Relaxed structures: Ge4SiC5

A uniaxial stress strained Ge4SiC5 along [010]. Positive strain is tensile. Indices refer to the conventional cell of the ordered crystal (Cm). The atoms and the rest of the lattice relaxed, so that the only stress is the imposed one.

Ge4SiC5 (Cm), relaxed in PBEsol (VASP):
{"group": "Cm", "cell": {"a": 17.394, "b": 3.021, "c": 4.588, "beta": 105.1}, "sites": [["C", "2a", 0.2152, 0, 0.1561], ["C", "2a", 0.2222, 0.5, 0.9718], ["C", "2a", 0.292, 0.5, 0.8294], ["C", "2a", 0.3944, 0, 0.4267], ["C", "2a", 0.487, 0.5, 0.9928], ["Ge", "2a", 0.1043, 0, 0.2318], ["Ge", "2a", 0.1125, 0.5, 0.6637], ["Ge", "2a", 0.2948, 0, 0.5597], ["Ge", "2a", 0.3944, 0.5, 0.1635], ["Si", "2a", 0.4831, 0, 0.7546]]}

Ge4SiC5 (Cm), +0.5% uniaxial strain along [010], relaxed in r2SCAN (VASP):
{"group": "Cm", "cell": {"a": 16.994, "b": 3.163, "c": 4.583, "beta": 105.58}, "sites": [["C", "2a", 0.2109, 0, 0.2707], ["C", "2a", 0.2185, 0.5, 0.4764], ["C", "2a", 0.2919, 0.5, 0.7584], ["C", "2a", 0.3966, 0, 0.3674], ["C", "2a", 0.4893, 0.5, 0.9895], ["Ge", "2a", 0.1048, 0, 0.9479], ["Ge", "2a", 0.1122, 0.5, 0.5802], ["Ge", "2a", 0.2943, 0, 0.0292], ["Ge", "2a", 0.3954, 0.5, 0.6218], ["Si", "2a", 0.4862, 0, 0.2084]]}

Ge4SiC5 (Cm), +0.5% uniaxial strain along [010], relaxed in PBEsol (VASP):
{"group": "Cm", "cell": {"a": 17.38, "b": 3.037, "c": 4.582, "beta": 105.11}, "sites": [["C", "2a", 0.2151, 0, 0.156], ["C", "2a", 0.222, 0.5, 0.9711], ["C", "2a", 0.292, 0.5, 0.829], ["C", "2a", 0.3945, 0, 0.4264], ["C", "2a", 0.4871, 0.5, 0.9925], ["Ge", "2a", 0.1043, 0, 0.233], ["Ge", "2a", 0.1125, 0.5, 0.6631], ["Ge", "2a", 0.2948, 0, 0.5598], ["Ge", "2a", 0.3945, 0.5, 0.1639], ["Si", "2a", 0.4832, 0, 0.7552]]}

Ge4SiC5 (Cm), +1% uniaxial strain along [010], relaxed in r2SCAN (VASP):
{"group": "Cm", "cell": {"a": 16.971, "b": 3.179, "c": 4.579, "beta": 105.56}, "sites": [["C", "2a", 0.2107, 0, 0.2709], ["C", "2a", 0.2183, 0.5, 0.4765], ["C", "2a", 0.2919, 0.5, 0.7587], ["C", "2a", 0.3966, 0, 0.3677], ["C", "2a", 0.4894, 0.5, 0.9898], ["Ge", "2a", 0.1049, 0, 0.9473], ["Ge", "2a", 0.1122, 0.5, 0.5808], ["Ge", "2a", 0.2942, 0, 0.0289], ["Ge", "2a", 0.3954, 0.5, 0.6214], ["Si", "2a", 0.4863, 0, 0.208]]}

Ge4SiC5 (Cm), +1% uniaxial strain along [010], relaxed in PBEsol (VASP):
{"group": "Cm", "cell": {"a": 17.363, "b": 3.052, "c": 4.576, "beta": 105.12}, "sites": [["C", "2a", 0.2148, 0, 0.1559], ["C", "2a", 0.2218, 0.5, 0.9703], ["C", "2a", 0.292, 0.5, 0.8286], ["C", "2a", 0.3946, 0, 0.4262], ["C", "2a", 0.4872, 0.5, 0.9922], ["Ge", "2a", 0.1044, 0, 0.2345], ["Ge", "2a", 0.1125, 0.5, 0.6623], ["Ge", "2a", 0.2948, 0, 0.56], ["Ge", "2a", 0.3945, 0.5, 0.1643], ["Si", "2a", 0.4834, 0, 0.7558]]}

Ge4SiC5 (Cm), +1.5% uniaxial strain along [010], relaxed in r2SCAN (VASP):
{"group": "Cm", "cell": {"a": 16.96, "b": 3.194, "c": 4.574, "beta": 105.57}, "sites": [["C", "2a", 0.2106, 0, 0.2708], ["C", "2a", 0.2183, 0.5, 0.4763], ["C", "2a", 0.2919, 0.5, 0.7589], ["C", "2a", 0.3966, 0, 0.3682], ["C", "2a", 0.4894, 0.5, 0.9905], ["Ge", "2a", 0.1049, 0, 0.9462], ["Ge", "2a", 0.1123, 0.5, 0.5813], ["Ge", "2a", 0.2942, 0, 0.0287], ["Ge", "2a", 0.3954, 0.5, 0.6211], ["Si", "2a", 0.4863, 0, 0.208]]}

Ge4SiC5 (Cm), +1.5% uniaxial strain along [010], relaxed in PBEsol (VASP):
{"group": "Cm", "cell": {"a": 17.339, "b": 3.067, "c": 4.57, "beta": 105.15}, "sites": [["C", "2a", 0.2145, 0, 0.1556], ["C", "2a", 0.2216, 0.5, 0.9693], ["C", "2a", 0.292, 0.5, 0.8282], ["C", "2a", 0.3947, 0, 0.426], ["C", "2a", 0.4874, 0.5, 0.992], ["Ge", "2a", 0.1044, 0, 0.2366], ["Ge", "2a", 0.1125, 0.5, 0.661], ["Ge", "2a", 0.2948, 0, 0.5601], ["Ge", "2a", 0.3946, 0.5, 0.1647], ["Si", "2a", 0.4836, 0, 0.7565]]}

Ge4SiC5 (Cm), +1.5% uniaxial strain along [010], other dimensions held, relaxed in r2SCAN (VASP):
{"group": "Cm", "cell": {"a": 17.018, "b": 3.194, "c": 4.586, "beta": 105.57}, "sites": [["C", "2a", 0.2107, 0, 0.2706], ["C", "2a", 0.2184, 0.5, 0.4767], ["C", "2a", 0.2919, 0.5, 0.7586], ["C", "2a", 0.3966, 0, 0.3679], ["C", "2a", 0.4894, 0.5, 0.9904], ["Ge", "2a", 0.1049, 0, 0.9465], ["Ge", "2a", 0.1123, 0.5, 0.5811], ["Ge", "2a", 0.2942, 0, 0.0288], ["Ge", "2a", 0.3954, 0.5, 0.6212], ["Si", "2a", 0.4863, 0, 0.2082]]}

Ge4SiC5 (Cm), +1.5% uniaxial strain along [010], other dimensions held, relaxed in PBEsol (VASP):
{"group": "Cm", "cell": {"a": 17.39, "b": 3.067, "c": 4.588, "beta": 105.1}, "sites": [["C", "2a", 0.2147, 0, 0.1559], ["C", "2a", 0.2218, 0.5, 0.9697], ["C", "2a", 0.292, 0.5, 0.8285], ["C", "2a", 0.3947, 0, 0.426], ["C", "2a", 0.4872, 0.5, 0.9915], ["Ge", "2a", 0.1044, 0, 0.2354], ["Ge", "2a", 0.1125, 0.5, 0.6618], ["Ge", "2a", 0.2948, 0, 0.5602], ["Ge", "2a", 0.3945, 0.5, 0.1647], ["Si", "2a", 0.4834, 0, 0.7563]]}
